Monoclinic Mn3Co2Pt5 from first principles

The starting structure is that of PtMn (P4/mmm), with 2/5 of the Mn replaced by Co in one ordered arrangement.

The geometry is from PBE (VASP, 500 eV cutoff) under symmetry constraints. Values from the machine-learned potential SevenNet-l3i5 follow a separate relaxation.

Computing times, on virtual CPUs of a shared server
Method | k-points | One run
PBE (VASP) | 7×12×3 | 3.4 min on 8 CPUs
SevenNet-l3i5 | n/a | under 1 s on 1 CPU
One run is the wall time to compute the 10-atom cell from scratch, at fixed geometry with those k-points, plus any analysis of its bands, orbitals and charges, which differs between methods.

The density of states is a broadened average over interpolated bands, and can be 20% or more from the value at the Fermi level itself. The formation energy's elemental references include antiferromagnetic fcc Mn. The spins were started parallel, and another order may lie lower.

Formation energy (eV/atom): PBE gives −0.246, SevenNet-l3i5 gives −0.255
Spin moment per atom (μB): PBE gives 1.65
Volume per atom (Å³): PBE gives 14.28, SevenNet-l3i5 gives 14.06
Bulk modulus (GPa): SevenNet-l3i5 gives 171
Density of states at E_F (states/eV per atom): PBE gives 0.83

It has no band gap in PBE, and the states at the Fermi level are mainly Co d, Pt d and Mn d.

At 0 K, SevenNet-l3i5 finds it unstable, with imaginary vibration in a supercell of 80 atoms (down to 41i cm⁻¹).

The crystal is monoclinic (P2/m). Its primitive cell in POSCAR format:
Mn3Co2Pt5
1.0
0.3883 0 4.5961
0 -2.7958 0
11.1105 0 -0.0292
Mn Co Pt
3 2 5
Direct
0.2368 0 0.8928
0.7632 0 0.1072
0 0 0.5
0.6117 0 0.699
0.3883 0 0.301
0.729 0.5 0.9022
0.271 0.5 0.0978
0.8919 0.5 0.3015
0.5 0.5 0.5
0.1081 0.5 0.6985